Relaxed structures: AuSn4

In AuSn4, every Au atom was replaced by Pd, In or Pt. Each began in the structure of AuSn4, and the atoms and the lattice relaxed within its symmetry.

PdSn4 (Ccce), relaxed in LDA (VASP):
{"group": "Ccce", "origin": 2, "cell": {"a": 6.381, "b": 11.433, "c": 6.306}, "sites": [["Pd", "4b", 0, 0.25, 0.75], ["Sn", "16i", 0.1707, 0.1232, 0.0808]]}

PtSn4 (Ccce), relaxed in LDA (VASP):
{"group": "Ccce", "origin": 2, "cell": {"a": 6.382, "b": 11.352, "c": 6.343}, "sites": [["Pt", "4b", 0, 0.25, 0.75], ["Sn", "16i", 0.1672, 0.1233, 0.0844]]}

PdSn4 (Ccce), held on the lattice of AuSn4, relaxed in LDA (VASP):
{"group": "Ccce", "origin": 2, "cell": {"a": 6.499, "b": 11.668, "c": 6.395}, "sites": [["Pd", "4b", 0, 0.25, 0.75], ["Sn", "16i", 0.1731, 0.125, 0.0805]]}
